Relaxed structures: Ti2AlC

The amount of Mn in Ti2AlC was varied, by putting it in place of one Al atom in cells of 32 and 16 atoms. In each cell the atoms and the lattice relaxed.

Ti2AlC (P63/mmc), relaxed in N12 (VASP):
{"group": "P6_3/mmc", "cell": {"a": 3.034, "c": 13.59}, "sites": [["Al", "2c", "1/3", "2/3", 0.25], ["C", "2a", 0, 0, 0], ["Ti", "4f", "1/3", "2/3", 0.5827]]}

Mn substituting for Al in Ti2AlC (P63/mmc), 12.5% Mn, spin-polarized, relaxed in r2SCAN (our DFT code):
{"group": "P-6m2", "cell": {"a": 6.099, "c": 13.804}, "sites": [["Al", "1f", "2/3", "1/3", 0.5], ["Al", "3j", 0.5005, 0.0009, 0], ["Al", "3k", 0.1667, 0.3334, 0.5], ["C", "2h", "1/3", "2/3", 0.2509], ["C", "6n", 0.3332, 0.1666, 0.2512], ["Mn", "1a", 0, 0, 0], ["Ti", "2g", 0, 0, 0.3349], ["Ti", "2i", "2/3", "1/3", 0.1668], ["Ti", "6n", 0.166, 0.3321, 0.168], ["Ti", "6n", 0.5003, 0.0006, 0.3342]]}

Mn substituting for Al in Ti2AlC (P63/mmc), 12.5% Mn, spin-polarized, relaxed in PBEsol (our DFT code):
{"group": "P-6m2", "cell": {"a": 6.053, "c": 13.693}, "sites": [["Al", "1f", "2/3", "1/3", 0.5], ["Al", "3j", 0.5017, 0.0034, 0], ["Al", "3k", 0.1667, 0.3333, 0.5], ["C", "2h", "1/3", "2/3", 0.25], ["C", "6n", 0.333, 0.1665, 0.2508], ["Mn", "1a", 0, 0, 0], ["Ti", "2g", 0, 0, 0.3345], ["Ti", "2i", "2/3", "1/3", 0.1665], ["Ti", "6n", 0.1658, 0.3315, 0.1669], ["Ti", "6n", 0.5, 0, 0.3336]]}

Mn substituting for Al in Ti2AlC (P63/mmc), 12.5% Mn, spin-polarized, relaxed in N12 (VASP):
{"group": "P-6m2", "cell": {"a": 6.045, "c": 13.643}, "sites": [["Al", "1f", "2/3", "1/3", 0.5], ["Al", "3j", 0.5023, 0.0047, 0], ["Al", "3k", 0.1666, 0.3333, 0.5], ["C", "2h", "1/3", "2/3", 0.2498], ["C", "6n", 0.3328, 0.1664, 0.2506], ["Mn", "1a", 0, 0, 0], ["Ti", "2g", 0, 0, 0.3337], ["Ti", "2i", "2/3", "1/3", 0.1669], ["Ti", "6n", 0, 0.5, 0.3328], ["Ti", "6n", 0.1658, 0.3316, 0.1672]]}

Mn substituting for Al in Ti2AlC (P63/mmc), 12.5% Mn, spin-polarized, relaxed in HSE06 (our DFT code):
{"group": "P-6m2", "cell": {"a": 6.08, "c": 13.775}, "sites": [["Al", "1f", "2/3", "1/3", 0.5], ["Al", "3j", 0.5002, 0.0004, 0], ["Al", "3k", 0.1666, 0.3331, 0.5], ["C", "2h", "1/3", "2/3", 0.2515], ["C", "6n", 0.3334, 0.1667, 0.2517], ["Mn", "1a", 0, 0, 0], ["Ti", "2g", 0, 0, 0.3347], ["Ti", "2i", "2/3", "1/3", 0.1681], ["Ti", "6n", 0.1664, 0.3328, 0.1695], ["Ti", "6n", 0.5005, 0.0009, 0.3343]]}

Mn substituting for Al in Ti2AlC (P63/mmc), 12.5% Mn, spin-polarized, relaxed in HISS (our DFT code):
{"group": "P-6m2", "cell": {"a": 6.058, "c": 13.745}, "sites": [["Al", "1f", "2/3", "1/3", 0.5], ["Al", "3j", 0.0001, 0.5, 0], ["Al", "3k", 0.1665, 0.333, 0.5], ["C", "2h", "1/3", "2/3", 0.2517], ["C", "6n", 0.3334, 0.1667, 0.2519], ["Mn", "1a", 0, 0, 0], ["Ti", "2g", 0, 0, 0.3348], ["Ti", "2i", "2/3", "1/3", 0.1682], ["Ti", "6n", 0.1665, 0.3329, 0.1698], ["Ti", "6n", 0.5005, 0.001, 0.3344]]}

Mn substituting for Al in Ti2AlC (P63/mmc), 25% Mn, spin-polarized, relaxed in r2SCAN (our DFT code):
16
Lattice="3.0428 0 0 -1.5214 2.6352 0 0 0 27.5309" pbc="T T T"
Ti 1.521 0.878 1.172
Mn 0 1.757 3.441
Ti 1.521 0.878 5.71
C 0 0 6.912
Ti 0 1.757 8.052
Al 1.521 0.878 10.341
Ti 0 1.757 12.623
C 0 0 13.773
Ti 1.521 0.878 14.923
Al 0 1.757 17.207
Ti 1.521 0.878 19.491
C 0 0 20.64
Ti 0 1.757 21.79
Al 1.521 0.878 24.073
Ti 0 1.757 26.362
C 0 0 27.501

Mn substituting for Al in Ti2AlC (P63/mmc), 25% Mn, spin-polarized, relaxed in PBEsol (our DFT code):
16
Lattice="3.0156 0 0 -1.5078 2.6116 0 0 0 27.1372" pbc="T T T"
C 0 0 0.076
Ti 1.508 0.871 1.29
Mn 0 1.741 3.392
Ti 1.508 0.871 5.494
C 0 0 6.708
Ti 0 1.741 7.841
Al 1.508 0.871 10.122
Ti 0 1.741 12.398
C 0 0 13.54
Ti 1.508 0.871 14.683
Al 0 1.741 16.961
Ti 1.508 0.871 19.238
C 0 0 20.381
Ti 0 1.741 21.524
Al 1.508 0.871 23.8
Ti 0 1.741 26.081

Mn substituting for Al in Ti2AlC (P63/mmc), 25% Mn, spin-polarized, relaxed in N12 (VASP):
16
Lattice="3.0109 0 0 -1.5055 2.6075 0 0 0 27.0243" pbc="T T T"
C 0 0 0.098
Ti 1.505 0.869 1.293
Mn 0 1.738 3.378
Ti 1.505 0.869 5.463
C 0 0 6.659
Ti 0 1.738 7.781
Al 1.505 0.869 10.066
Ti 0 1.738 12.346
C 0 0 13.476
Ti 1.505 0.869 14.606
Al 0 1.738 16.89
Ti 1.505 0.869 19.175
C 0 0 20.304
Ti 0 1.738 21.434
Al 1.505 0.869 23.715
Ti 0 1.738 26

Mn substituting for Al in Ti2AlC (P63/mmc), 25% Mn, spin-polarized, relaxed in HSE06 (our DFT code):
16
Lattice="3.0356 0 0 -1.5178 2.6289 0 0 0 27.6274" pbc="T T T"
Ti 1.518 0.876 1.074
Mn 0 1.753 3.453
Ti 1.518 0.876 5.833
C 0 0 7.01
Ti 0 1.753 8.143
Al 1.518 0.876 10.43
Ti 0 1.753 12.709
C 0 0 13.847
Ti 1.518 0.876 14.984
Al 0 1.753 17.267
Ti 1.518 0.876 19.551
C 0 0 20.687
Ti 0 1.753 21.826
Al 1.518 0.876 24.104
Ti 0 1.753 26.392
C 0 0 27.524

Mn substituting for Al in Ti2AlC (P63/mmc), 25% Mn, spin-polarized, relaxed in HISS (our DFT code):
16
Lattice="3.0267 0 0 -1.5133 2.6212 0 0 0 27.6279" pbc="T T T"
Ti 1.513 0.874 1.025
Mn 0 1.747 3.453
Ti 1.513 0.874 5.882
C 0 0 7.042
Ti 0 1.747 8.174
Al 1.513 0.874 10.452
Ti 0 1.747 12.725
C 0 0 13.859
Ti 1.513 0.874 14.991
Al 0 1.747 17.267
Ti 1.513 0.874 19.544
C 0 0 20.676
Ti 0 1.747 21.81
Al 1.513 0.874 24.083
Ti 0 1.747 26.361
C 0 0 27.493
